Relaxed structures: Mo

In pure Mo, a fraction x of the Mo atoms was replaced by Ru. Every composition used one cell of 4 atoms, and the atoms and the lattice relaxed.

Mo3Ru (Fm-3m), unstable to distortion according to a learned potential, relaxed in PBE:
{"group": "Fm-3m", "cell": {"a": 6.266}, "sites": [["Mo", "4b", 0, 0, 0.5], ["Mo", "8c", 0.25, 0.25, 0.25], ["Ru", "4a", 0, 0, 0]]}

MoRu3 (Fm-3m), spin-polarized, unstable to distortion according to a learned potential, relaxed in PBE:
{"group": "Fm-3m", "cell": {"a": 6.173}, "sites": [["Mo", "4b", 0, 0, 0.5], ["Ru", "4a", 0, 0, 0], ["Ru", "8c", 0.25, 0.25, 0.25]]}
